Relaxed structures: HfN

Hydrostatic pressure was applied to HfN. The atoms and the lattice relaxed at each pressure.

HfN (P63/mmc), at 5 GPa, relaxed in PBEsol (VASP):
{"group": "P6_3/mmc", "cell": {"a": 3.102, "c": 5.349}, "sites": [["Hf", "2c", "1/3", "2/3", 0.25], ["N", "2a", 0, 0, 0]]}

HfN (P63/mmc), at 10 GPa, relaxed in PBEsol (VASP):
{"group": "P6_3/mmc", "cell": {"a": 3.086, "c": 5.321}, "sites": [["Hf", "2c", "1/3", "2/3", 0.25], ["N", "2a", 0, 0, 0]]}

HfN (P63/mmc), at 15 GPa, relaxed in PBEsol (VASP):
{"group": "P6_3/mmc", "cell": {"a": 3.07, "c": 5.296}, "sites": [["Hf", "2c", "1/3", "2/3", 0.25], ["N", "2a", 0, 0, 0]]}
